Hf2Ag (Cmcm)

Hf2Ag was built from Zr2Ag (I4/mmm) by replacing Zr by Hf, then rearranging the Hf and Ag atoms into a pattern of space group Cmcm.

Method
We optimised the atoms and lattice with plane-wave PBEsol in VASP, keeping the symmetry. For comparison we relaxed it with the machine-learned potential PET-OMat-S.

Computing times, on virtual CPUs of a shared server
Method | k-points | One run
PBEsol (VASP) | 8×8×8 | 3.9 min on 2 CPUs
PET-OMat-S | n/a | under 1 s on 1 CPU
One run is the wall time to compute the 6-atom cell from scratch, at fixed geometry with those k-points, plus any analysis of its bands, orbitals and charges, which differs between methods.

The density of states is a broadened average over interpolated bands, and can be 20% or more from the value at the Fermi level itself.

Structure
The crystal is orthorhombic, Cmcm (No. 63), with a = 4.186 Å, b = 13.248 Å, c = 4.217 Å. Its sites are Hf 4c (0, 0.2458, 1/4), 4c (0, 0.0803, 3/4); Ag 4c (0, 0.5775, 1/4).

Properties
Formation energy (eV/atom): PBEsol gives 0.046, PET-OMat-S gives 0.078
Volume per atom (Å³): PBEsol gives 19.49, PET-OMat-S gives 20.35
Bulk modulus (GPa): PET-OMat-S gives 104
Density of states within 0.4 eV of E_F (states/eV per atom): PBEsol gives 0.97

It has no band gap in PBEsol, and the states at the Fermi level are mainly Hf d.

Stability
At 0 K, PET-OMat-S finds no imaginary vibration in a supercell of 24 atoms. In PBEsol another ordering, of space group Fmmm, lies 184 meV/atom lower.